Relaxed structures: Nb10CoRh

Biaxial strain was applied to Nb10CoRh in the (100) plane. Positive strain is tensile. Indices refer to the conventional cell of the ordered crystal (C2/m). The atoms and the rest of the lattice relaxed, so that the only stress is the imposed one.

Nb10CoRh (C2/m), relaxed in PBEsol:
{"group": "C2/m", "cell": {"a": 9.076, "b": 6.476, "c": 7.11, "beta": 108.56}, "sites": [["Co", "2a", 0, 0, 0], ["Nb", "4e", 0.25, 0.25, 0], ["Nb", "4i", 0.1679, 0, 0.6729], ["Nb", "4i", 0.1686, 0.5, 0.6724], ["Nb", "8j", 0.0812, 0.2475, 0.3252], ["Rh", "2b", 0, 0.5, 0]]}

Nb10CoRh (C2/m), -3% biaxial strain in the (100) plane, relaxed in PBEsol:
{"group": "C2/m", "cell": {"a": 9.383, "b": 6.282, "c": 6.897, "beta": 108.04}, "sites": [["Co", "2a", 0, 0, 0], ["Nb", "4e", 0.25, 0.25, 0], ["Nb", "4i", 0.1666, 0.5, 0.6686], ["Nb", "4i", 0.1668, 0, 0.6704], ["Nb", "8j", 0.0808, 0.2469, 0.3248], ["Rh", "2b", 0, 0.5, 0]]}

Nb10CoRh (C2/m), -3% biaxial strain in the (100) plane, relaxed in r2SCAN:
{"group": "C2/m", "cell": {"a": 9.487, "b": 6.331, "c": 6.958, "beta": 108.18}, "sites": [["Co", "2a", 0, 0, 0], ["Nb", "4e", 0.25, 0.25, 0], ["Nb", "4i", 0.1669, 0, 0.6706], ["Nb", "4i", 0.167, 0.5, 0.6687], ["Nb", "8j", 0.0805, 0.247, 0.3243], ["Rh", "2b", 0, 0.5, 0]]}

Nb10CoRh (C2/m), -3% biaxial strain in the (100) plane, relaxed in HSE06:
{"group": "C2/m", "cell": {"a": 9.476, "b": 6.279, "c": 6.967, "beta": 108.41}, "sites": [["Co", "2a", 0, 0, 0], ["Nb", "4e", 0.25, 0.25, 0], ["Nb", "4i", 0.1672, 0.5, 0.6693], ["Nb", "4i", 0.1673, 0, 0.671], ["Nb", "8j", 0.0808, 0.2471, 0.3252], ["Rh", "2b", 0, 0.5, 0]]}

Nb10CoRh (C2/m), -1.5% biaxial strain in the (100) plane, relaxed in PBEsol:
{"group": "C2/m", "cell": {"a": 9.217, "b": 6.379, "c": 7.003, "beta": 108.35}, "sites": [["Co", "2a", 0, 0, 0], ["Nb", "4e", 0.25, 0.25, 0], ["Nb", "4i", 0.1677, 0, 0.672], ["Nb", "4i", 0.1679, 0.5, 0.6709], ["Nb", "8j", 0.0809, 0.2472, 0.3248], ["Rh", "2b", 0, 0.5, 0]]}

Nb10CoRh (C2/m), -1.5% biaxial strain in the (100) plane, relaxed in r2SCAN:
{"group": "C2/m", "cell": {"a": 9.303, "b": 6.429, "c": 7.065, "beta": 108.39}, "sites": [["Co", "2a", 0, 0, 0], ["Nb", "4e", 0.25, 0.25, 0], ["Nb", "4i", 0.1676, 0, 0.6721], ["Nb", "4i", 0.1682, 0.5, 0.6711], ["Nb", "8j", 0.0806, 0.2474, 0.3243], ["Rh", "2b", 0, 0.5, 0]]}

Nb10CoRh (C2/m), -1.5% biaxial strain in the (100) plane, relaxed in HSE06:
{"group": "C2/m", "cell": {"a": 9.245, "b": 6.376, "c": 7.075, "beta": 108.32}, "sites": [["Co", "2a", 0, 0, 0], ["Nb", "4e", 0.25, 0.25, 0], ["Nb", "4i", 0.1679, 0, 0.6731], ["Nb", "4i", 0.1686, 0.5, 0.6722], ["Nb", "8j", 0.0807, 0.2477, 0.3249], ["Rh", "2b", 0, 0.5, 0]]}

Nb10CoRh (C2/m), +1.5% biaxial strain in the (100) plane, relaxed in PBEsol:
{"group": "C2/m", "cell": {"a": 8.943, "b": 6.573, "c": 7.217, "beta": 108.68}, "sites": [["Co", "2a", 0, 0, 0], ["Nb", "4e", 0.25, 0.25, 0], ["Nb", "4i", 0.168, 0, 0.6737], ["Nb", "4i", 0.1689, 0.5, 0.6736], ["Nb", "8j", 0.0817, 0.2477, 0.3257], ["Rh", "2b", 0, 0.5, 0]]}

Nb10CoRh (C2/m), +1.5% biaxial strain in the (100) plane, relaxed in r2SCAN:
{"group": "C2/m", "cell": {"a": 9.014, "b": 6.625, "c": 7.281, "beta": 108.64}, "sites": [["Co", "2a", 0, 0, 0], ["Nb", "4e", 0.25, 0.25, 0], ["Nb", "4i", 0.1677, 0, 0.6735], ["Nb", "4i", 0.169, 0.5, 0.6734], ["Nb", "8j", 0.0816, 0.2479, 0.3251], ["Rh", "2b", 0, 0.5, 0]]}

Nb10CoRh (C2/m), +1.5% biaxial strain in the (100) plane, relaxed in HSE06:
{"group": "C2/m", "cell": {"a": 8.968, "b": 6.571, "c": 7.291, "beta": 108.52}, "sites": [["Co", "2a", 0, 0, 0], ["Nb", "4e", 0.25, 0.25, 0], ["Nb", "4i", 0.1677, 0, 0.6734], ["Nb", "4i", 0.1691, 0.5, 0.6738], ["Nb", "8j", 0.0816, 0.2482, 0.3253], ["Rh", "2b", 0, 0.5, 0]]}

Nb10CoRh (C2/m), +3% biaxial strain in the (100) plane, relaxed in PBEsol:
{"group": "C2/m", "cell": {"a": 8.808, "b": 6.671, "c": 7.323, "beta": 108.74}, "sites": [["Co", "2a", 0, 0, 0], ["Nb", "4e", 0.25, 0.25, 0], ["Nb", "4i", 0.1681, 0, 0.6745], ["Nb", "4i", 0.1691, 0.5, 0.6747], ["Nb", "8j", 0.0822, 0.2479, 0.3263], ["Rh", "2b", 0, 0.5, 0]]}

Nb10CoRh (C2/m), +3% biaxial strain in the (100) plane, relaxed in r2SCAN:
{"group": "C2/m", "cell": {"a": 8.868, "b": 6.722, "c": 7.389, "beta": 108.63}, "sites": [["Co", "2a", 0, 0, 0], ["Nb", "4e", 0.25, 0.25, 0], ["Nb", "4i", 0.1678, 0, 0.6741], ["Nb", "4i", 0.1691, 0.5, 0.6744], ["Nb", "8j", 0.0821, 0.248, 0.3257], ["Rh", "2b", 0, 0.5, 0]]}

Nb10CoRh (C2/m), +3% biaxial strain in the (100) plane, relaxed in HSE06:
{"group": "C2/m", "cell": {"a": 8.824, "b": 6.668, "c": 7.399, "beta": 108.5}, "sites": [["Co", "2a", 0, 0, 0], ["Nb", "4e", 0.25, 0.25, 0], ["Nb", "4i", 0.1676, 0, 0.6736], ["Nb", "4i", 0.169, 0.5, 0.6743], ["Nb", "8j", 0.0822, 0.2481, 0.3257], ["Rh", "2b", 0, 0.5, 0]]}

Nb10CoRh (C2/m), +3% biaxial strain in the (100) plane, other dimensions held, relaxed in PBEsol:
{"group": "C2/m", "cell": {"a": 9.104, "b": 6.671, "c": 7.323, "beta": 109.08}, "sites": [["Co", "2a", 0, 0, 0], ["Nb", "4e", 0.25, 0.25, 0], ["Nb", "4i", 0.1678, 0, 0.6732], ["Nb", "4i", 0.1688, 0.5, 0.6734], ["Nb", "8j", 0.0818, 0.2479, 0.3252], ["Rh", "2b", 0, 0.5, 0]]}

Nb10CoRh (C2/m), +3% biaxial strain in the (100) plane, other dimensions held, relaxed in r2SCAN:
{"group": "C2/m", "cell": {"a": 9.181, "b": 6.722, "c": 7.388, "beta": 109.06}, "sites": [["Co", "2a", 0, 0, 0], ["Nb", "4e", 0.25, 0.25, 0], ["Nb", "4i", 0.1675, 0, 0.6729], ["Nb", "4i", 0.1688, 0.5, 0.6732], ["Nb", "8j", 0.0817, 0.2481, 0.3245], ["Rh", "2b", 0, 0.5, 0]]}

Nb10CoRh (C2/m), +3% biaxial strain in the (100) plane, other dimensions held, relaxed in HSE06:
{"group": "C2/m", "cell": {"a": 9.124, "b": 6.668, "c": 7.398, "beta": 108.92}, "sites": [["Co", "2a", 0, 0, 0], ["Nb", "4e", 0.25, 0.25, 0], ["Nb", "4i", 0.1673, 0, 0.6727], ["Nb", "4i", 0.1689, 0.5, 0.6736], ["Nb", "8j", 0.0818, 0.2483, 0.3247], ["Rh", "2b", 0, 0.5, 0]]}
